Relaxed structures: Hf3TiPd2

Films of Hf3TiPd2 with (110) faces were cut to different thicknesses. Each has the bulk's composition, and bare surfaces. The in-plane lattice was held at the bulk's, and all atoms relaxed.

The (110) surface of Hf3TiPd2 (P4mm), 4.6 Å film, relaxed in r2SCAN:
12
Lattice="10.5652 0 0 0 4.5772 0 0 0 15.2758" pbc="T T F"
Pd 7.159 2.289 6.279
Hf 0.024 2.289 6.552
Hf 3.495 2.289 6.601
Pd 1.721 0 6.69
Hf 5.653 0 6.651
Ti 8.602 0 6.809
Ti 8.602 2.289 8.467
Pd 1.721 2.289 8.586
Hf 5.653 2.289 8.625
Hf 0.024 0 8.723
Hf 3.495 0 8.675
Pd 7.159 0 8.997

The (110) surface of Hf3TiPd2 (P4mm), 4.6 Å film, relaxed in PBEsol:
12
Lattice="10.4354 0 0 0 4.5516 0 0 0 15.2758" pbc="T T F"
Pd 7.078 2.276 6.272
Hf 0.015 2.276 6.543
Hf 3.457 2.276 6.601
Pd 1.689 0 6.693
Hf 5.592 0 6.658
Ti 8.497 0 6.813
Ti 8.497 2.276 8.463
Pd 1.689 2.276 8.582
Hf 5.592 2.276 8.618
Hf 0.015 0 8.733
Hf 3.457 0 8.674
Pd 7.078 0 9.004

The (110) surface of Hf3TiPd2 (P4mm), 6.8 Å film, relaxed in r2SCAN:
18
Lattice="10.5652 0 0 0 4.5772 0 0 0 17.5517" pbc="T T F"
Pd 1.716 0 6.527
Hf 5.54 0 6.468
Hf 0.05 2.289 6.455
Hf 3.329 2.289 6.645
Pd 7.251 2.289 6.593
Ti 8.663 0 6.845
Hf 0.179 0 8.776
Hf 3.601 0 8.776
Pd 6.972 0 8.776
Pd 1.652 2.289 8.776
Hf 5.533 2.289 8.776
Ti 8.931 2.289 8.776
Ti 8.663 0 10.707
Hf 3.329 2.289 10.906
Pd 1.716 0 11.025
Pd 7.251 2.289 10.959
Hf 5.54 0 11.083
Hf 0.05 2.289 11.097

The (110) surface of Hf3TiPd2 (P4mm), 6.8 Å film, relaxed in PBEsol:
18
Lattice="10.4354 0 0 0 4.5516 0 0 0 17.5517" pbc="T T F"
Hf 5.488 0 6.476
Hf 0.029 2.276 6.469
Pd 1.688 0 6.563
Pd 7.174 2.276 6.573
Hf 3.294 2.276 6.689
Ti 8.558 0 6.768
Hf 0.104 0 8.776
Hf 3.569 0 8.776
Pd 6.975 0 8.776
Pd 1.584 2.276 8.776
Hf 5.5 2.276 8.776
Ti 8.786 2.276 8.776
Ti 8.558 0 10.784
Hf 3.294 2.276 10.862
Pd 1.688 0 10.989
Pd 7.174 2.276 10.979
Hf 5.488 0 11.075
Hf 0.029 2.276 11.082

The (110) surface of Hf3TiPd2 (P4mm), 9.1 Å film, relaxed in r2SCAN:
24
Lattice="10.5652 0 0 0 4.5772 0 0 0 19.8275" pbc="T T F"
Pd 1.713 0 6.543
Hf 5.573 0 6.544
Hf 0.073 2.289 6.541
Hf 3.358 2.289 6.549
Pd 7.257 2.289 6.55
Ti 8.656 0 6.724
Hf 3.503 0 8.735
Pd 1.735 2.289 8.702
Hf 5.454 2.289 8.71
Hf 0.029 0 8.761
Pd 7.169 0 8.809
Ti 8.789 2.289 8.758
Pd 7.169 2.289 11.019
Pd 1.735 0 11.126
Hf 5.454 0 11.117
Ti 8.789 0 11.069
Hf 0.029 2.289 11.067
Hf 3.503 2.289 11.092
Ti 8.656 2.289 13.104
Hf 0.073 0 13.286
Hf 3.358 0 13.278
Pd 7.257 0 13.278
Pd 1.713 2.289 13.285
Hf 5.573 2.289 13.283

The (110) surface of Hf3TiPd2 (P4mm), 9.1 Å film, relaxed in PBEsol:
24
Lattice="10.4354 0 0 0 4.5516 0 0 0 19.8275" pbc="T T F"
Hf 0.057 2.276 6.546
Pd 7.175 2.276 6.544
Pd 1.686 0 6.566
Hf 5.516 0 6.567
Hf 3.319 2.276 6.556
Ti 8.556 0 6.735
Hf 3.46 0 8.741
Pd 1.711 2.276 8.722
Hf 5.39 2.276 8.71
Hf 0.022 0 8.77
Ti 8.674 2.276 8.752
Pd 7.089 0 8.861
Pd 7.089 2.276 10.967
Pd 1.711 0 11.105
Hf 5.39 0 11.117
Ti 8.674 0 11.075
Hf 0.022 2.276 11.057
Hf 3.46 2.276 11.086
Ti 8.556 2.276 13.093
Hf 0.057 0 13.282
Hf 3.319 0 13.271
Pd 7.175 0 13.284
Pd 1.686 2.276 13.261
Hf 5.516 2.276 13.26
